Relaxed structures: TiN

In TiN, a fraction x of the Ti atoms was replaced by Zr. Every composition used one cell of 8 atoms with 4 of these sites, and the atoms and the lattice relaxed.

ZrTi3N4 (Pm-3m), relaxed in PBEsol (VASP):
{"group": "Pm-3m", "cell": {"a": 4.316}, "sites": [["N", "1b", 0.5, 0.5, 0.5], ["N", "3d", 0, 0, 0.5], ["Ti", "3c", 0, 0.5, 0.5], ["Zr", "1a", 0, 0, 0]]}

ZrTi3N4 (Pm-3m), relaxed in PBE (GPAW):
{"group": "Pm-3m", "cell": {"a": 4.356}, "sites": [["N", "1b", 0.5, 0.5, 0.5], ["N", "3d", 0, 0, 0.5], ["Ti", "3c", 0, 0.5, 0.5], ["Zr", "1a", 0, 0, 0]]}

ZrTiN2 (P4/mmm), relaxed in PBEsol (VASP):
{"group": "P4/mmm", "cell": {"a": 3.12, "c": 4.4}, "sites": [["N", "1b", 0, 0, 0.5], ["N", "1c", 0.5, 0.5, 0], ["Ti", "1d", 0.5, 0.5, 0.5], ["Zr", "1a", 0, 0, 0]]}

Zr3TiN4 (Pm-3m), relaxed in PBEsol (VASP):
{"group": "Pm-3m", "cell": {"a": 4.487}, "sites": [["N", "1a", 0, 0, 0], ["N", "3c", 0, 0.5, 0.5], ["Ti", "1b", 0.5, 0.5, 0.5], ["Zr", "3d", 0, 0, 0.5]]}
